Relaxed structures: ScGaN2

Films of ScGaN2 with (001) faces were cut to different thicknesses. Each has the bulk's composition, and bare surfaces. The in-plane lattice was held at the bulk's, and all atoms relaxed.

The (001) surface of ScGaN2 (Fd-3m), 4.4 Å film, relaxed in PBEsol (VASP):
16
Lattice="6.1565 0 0 0 6.1565 0 0 0 15.2349" pbc="T T F"
Sc 1.526 1.539 6.515
Sc 4.631 1.539 6.515
N 0 3.152 6.485
N 0 6.082 6.485
N 3.078 3.129 6.58
N 3.078 6.106 6.58
Ga 1.535 4.617 6.671
Ga 4.621 4.617 6.671
Ga 0 3.082 8.564
Ga 0 6.153 8.564
N 1.489 1.539 8.655
N 4.668 1.539 8.655
Sc 3.078 3.092 8.72
N 1.465 4.617 8.75
N 4.691 4.617 8.75
Sc 3.078 6.143 8.72

The (001) surface of ScGaN2 (Fd-3m), 6.5 Å film, relaxed in PBEsol (VASP):
24
Lattice="6.1565 0 0 0 6.1565 0 0 0 17.4117" pbc="T T F"
Sc 1.533 1.539 6.515
Sc 4.623 1.539 6.515
N 3.078 3.129 6.507
N 3.078 6.106 6.507
N 0 3.16 6.562
Ga 1.526 4.617 6.649
Ga 4.631 4.617 6.649
N 0 6.075 6.562
Ga 0 0 8.706
Sc 3.078 0 8.706
N 1.505 1.539 8.656
N 4.651 1.539 8.656
Ga 0 3.078 8.706
Sc 3.078 3.078 8.706
N 1.505 4.617 8.756
N 4.651 4.617 8.756
Ga 1.526 1.539 10.763
Ga 4.631 1.539 10.763
N 0 0.082 10.85
N 3.078 0.05 10.905
N 0 2.997 10.85
N 3.078 3.028 10.905
Sc 1.533 4.617 10.897
Sc 4.623 4.617 10.897

The (001) surface of ScGaN2 (Fd-3m), 8.7 Å film, relaxed in PBEsol (VASP):
32
Lattice="6.1565 0 0 0 6.1565 0 0 0 19.5884" pbc="T T F"
Sc 1.532 1.539 6.493
Sc 4.624 1.539 6.493
N 3.078 3.119 6.504
N 0 3.15 6.524
N 0 6.084 6.524
N 3.078 6.115 6.504
Ga 1.525 4.617 6.637
Ga 4.632 4.617 6.637
Ga 0 0.019 8.66
Sc 3.078 0.007 8.699
N 1.482 1.539 8.675
N 4.674 1.539 8.675
Ga 0 3.059 8.66
Sc 3.078 3.071 8.699
N 1.489 4.617 8.706
N 4.667 4.617 8.706
N 3.078 0.05 10.883
N 0 0.057 10.914
Ga 1.52 1.539 10.929
Ga 4.637 1.539 10.929
N 0 3.022 10.914
N 3.078 3.028 10.883
Sc 1.532 4.617 10.89
Sc 4.624 4.617 10.89
Ga 3.078 0.014 12.951
Ga 3.078 3.064 12.951
Sc 0 0.007 13.095
N 1.611 1.539 13.065
N 4.545 1.539 13.065
Sc 0 3.072 13.095
N 1.58 4.617 13.085
N 4.576 4.617 13.085

The (001) surface of ScGaN2 (Fd-3m), 10.9 Å film, relaxed in PBEsol (VASP):
40
Lattice="6.1565 0 0 0 6.1565 0 0 0 21.7651" pbc="T T F"
Sc 1.532 1.539 6.498
Sc 4.624 1.539 6.498
N 3.078 3.119 6.502
N 0 3.153 6.538
N 0 6.082 6.538
N 3.078 6.116 6.502
Ga 1.523 4.617 6.643
Ga 4.634 4.617 6.643
Ga 0 0.019 8.682
Sc 3.078 0.004 8.689
N 1.498 1.539 8.67
N 4.658 1.539 8.67
Ga 0 3.059 8.682
Sc 3.078 3.074 8.689
N 1.505 4.617 8.71
N 4.652 4.617 8.71
N 0 0.067 10.844
N 0 3.012 10.844
N 3.078 0.067 10.921
Ga 1.539 1.539 10.883
Ga 4.617 1.539 10.883
N 3.078 3.012 10.921
Sc 1.539 4.617 10.883
Sc 4.617 4.617 10.883
Sc 0 0.004 13.077
Ga 3.078 0.019 13.084
N 1.58 1.539 13.095
N 4.577 1.539 13.095
Sc 0 3.074 13.077
Ga 3.078 3.059 13.084
N 1.574 4.617 13.055
N 4.583 4.617 13.055
Ga 1.555 4.617 15.122
Ga 4.601 4.617 15.122
N 3.078 3.153 15.227
N 3.078 6.082 15.227
Sc 1.546 1.539 15.267
Sc 4.611 1.539 15.267
N 0 3.119 15.263
N 0 6.116 15.263
